Relaxed structures: VS

Biaxial strain was applied to VS in the (001) plane. Positive strain is tensile. The atoms and the rest of the lattice relaxed, so that the only stress is the imposed one.

VS (Pnma), relaxed in AM05 (VASP):
{"group": "Pnma", "cell": {"a": 5.767, "b": 3.141, "c": 5.71}, "sites": [["S", "4c", 0.2175, 0.25, 0.5757], ["V", "4c", 0.0105, 0.25, 0.1978]]}

VS (Pnma), relaxed in vdW-DF2 (VASP):
{"group": "Pnma", "cell": {"a": 6.18, "b": 3.353, "c": 5.883}, "sites": [["S", "4c", 0.2154, 0.25, 0.5728], ["V", "4c", 0.0208, 0.25, 0.1729]]}

VS (Pnma), -1% biaxial strain in the (001) plane, relaxed in PBEsol (our DFT code):
{"group": "Pnma", "cell": {"a": 5.713, "b": 3.118, "c": 5.767}, "sites": [["S", "4c", 0.2159, 0.25, 0.5744], ["V", "4c", 0.0105, 0.25, 0.197]]}

VS (Pnma), -1% biaxial strain in the (001) plane, relaxed in vdW-DF2 (VASP):
{"group": "Pnma", "cell": {"a": 6.118, "b": 3.32, "c": 5.913}, "sites": [["S", "4c", 0.2145, 0.25, 0.5744], ["V", "4c", 0.0193, 0.25, 0.1749]]}

VS (Pnma), -1% biaxial strain in the (001) plane, relaxed in r2SCAN (our DFT code):
{"group": "Pnma", "cell": {"a": 5.786, "b": 3.177, "c": 5.806}, "sites": [["S", "4c", 0.2172, 0.25, 0.5769], ["V", "4c", 0.0105, 0.25, 0.1941]]}

VS (Pnma), -1% biaxial strain in the (001) plane, relaxed in HSE06 (our DFT code):
{"group": "Pnma", "cell": {"a": 5.894, "b": 3.149, "c": 5.663}, "sites": [["S", "4c", 0.2076, 0.25, 0.5728], ["V", "4c", 0.0172, 0.25, 0.176]]}

VS (Pnma), -0.5% biaxial strain in the (001) plane, relaxed in PBEsol (our DFT code):
{"group": "Pnma", "cell": {"a": 5.741, "b": 3.134, "c": 5.742}, "sites": [["S", "4c", 0.2167, 0.25, 0.5751], ["V", "4c", 0.0105, 0.25, 0.1975]]}

VS (Pnma), -0.5% biaxial strain in the (001) plane, relaxed in vdW-DF2 (VASP):
{"group": "Pnma", "cell": {"a": 6.149, "b": 3.337, "c": 5.898}, "sites": [["S", "4c", 0.2149, 0.25, 0.5735], ["V", "4c", 0.0201, 0.25, 0.1738]]}

VS (Pnma), -0.5% biaxial strain in the (001) plane, relaxed in r2SCAN (our DFT code):
{"group": "Pnma", "cell": {"a": 5.815, "b": 3.193, "c": 5.783}, "sites": [["S", "4c", 0.2174, 0.25, 0.5773], ["V", "4c", 0.0109, 0.25, 0.1938]]}

VS (Pnma), -0.5% biaxial strain in the (001) plane, relaxed in HSE06 (our DFT code):
{"group": "Pnma", "cell": {"a": 5.923, "b": 3.165, "c": 5.648}, "sites": [["S", "4c", 0.2084, 0.25, 0.5728], ["V", "4c", 0.0175, 0.25, 0.1756]]}

VS (Pnma), +0.5% biaxial strain in the (001) plane, relaxed in PBEsol (our DFT code):
{"group": "Pnma", "cell": {"a": 5.799, "b": 3.166, "c": 5.691}, "sites": [["S", "4c", 0.2186, 0.25, 0.5767], ["V", "4c", 0.0105, 0.25, 0.1986]]}

VS (Pnma), +0.5% biaxial strain in the (001) plane, relaxed in vdW-DF2 (VASP):
{"group": "Pnma", "cell": {"a": 6.21, "b": 3.371, "c": 5.871}, "sites": [["S", "4c", 0.2161, 0.25, 0.572], ["V", "4c", 0.0215, 0.25, 0.1719]]}

VS (Pnma), +0.5% biaxial strain in the (001) plane, relaxed in r2SCAN (our DFT code):
{"group": "Pnma", "cell": {"a": 5.873, "b": 3.225, "c": 5.737}, "sites": [["S", "4c", 0.2171, 0.25, 0.5777], ["V", "4c", 0.0124, 0.25, 0.1919]]}

VS (Pnma), +0.5% biaxial strain in the (001) plane, relaxed in HSE06 (our DFT code):
{"group": "Pnma", "cell": {"a": 5.983, "b": 3.197, "c": 5.624}, "sites": [["S", "4c", 0.2103, 0.25, 0.5732], ["V", "4c", 0.0177, 0.25, 0.1748]]}

VS (Pnma), +1% biaxial strain in the (001) plane, relaxed in PBEsol (our DFT code):
{"group": "Pnma", "cell": {"a": 5.828, "b": 3.181, "c": 5.666}, "sites": [["S", "4c", 0.2196, 0.25, 0.5775], ["V", "4c", 0.0104, 0.25, 0.1992]]}

VS (Pnma), +1% biaxial strain in the (001) plane, relaxed in AM05 (VASP):
{"group": "Pnma", "cell": {"a": 5.824, "b": 3.173, "c": 5.66}, "sites": [["S", "4c", 0.2198, 0.25, 0.5775], ["V", "4c", 0.0101, 0.25, 0.1996]]}

VS (Pnma), +1% biaxial strain in the (001) plane, relaxed in vdW-DF2 (VASP):
{"group": "Pnma", "cell": {"a": 6.241, "b": 3.388, "c": 5.858}, "sites": [["S", "4c", 0.2168, 0.25, 0.5711], ["V", "4c", 0.0223, 0.25, 0.171]]}

VS (Pnma), +1% biaxial strain in the (001) plane, relaxed in r2SCAN (our DFT code):
{"group": "Pnma", "cell": {"a": 5.902, "b": 3.241, "c": 5.717}, "sites": [["S", "4c", 0.2164, 0.25, 0.5777], ["V", "4c", 0.0135, 0.25, 0.1899]]}

VS (Pnma), +1% biaxial strain in the (001) plane, relaxed in HSE06 (our DFT code):
{"group": "Pnma", "cell": {"a": 6.013, "b": 3.213, "c": 5.609}, "sites": [["S", "4c", 0.2109, 0.25, 0.5726], ["V", "4c", 0.0183, 0.25, 0.1738]]}

VS (Pnma), +1% biaxial strain in the (001) plane, other dimensions held, relaxed in PBEsol (our DFT code):
{"group": "Pnma", "cell": {"a": 5.828, "b": 3.181, "c": 5.716}, "sites": [["S", "4c", 0.2194, 0.25, 0.5769], ["V", "4c", 0.0105, 0.25, 0.1982]]}

VS (Pnma), +1% biaxial strain in the (001) plane, other dimensions held, relaxed in vdW-DF2 (VASP):
{"group": "Pnma", "cell": {"a": 6.241, "b": 3.388, "c": 5.883}, "sites": [["S", "4c", 0.2169, 0.25, 0.5713], ["V", "4c", 0.0222, 0.25, 0.1705]]}

VS (Pnma), +1% biaxial strain in the (001) plane, other dimensions held, relaxed in r2SCAN (our DFT code):
{"group": "Pnma", "cell": {"a": 5.902, "b": 3.241, "c": 5.76}, "sites": [["S", "4c", 0.2164, 0.25, 0.5773], ["V", "4c", 0.0138, 0.25, 0.1888]]}

VS (Pnma), +1% biaxial strain in the (001) plane, other dimensions held, relaxed in HSE06 (our DFT code):
{"group": "Pnma", "cell": {"a": 6.013, "b": 3.213, "c": 5.634}, "sites": [["S", "4c", 0.2108, 0.25, 0.5716], ["V", "4c", 0.0189, 0.25, 0.173]]}
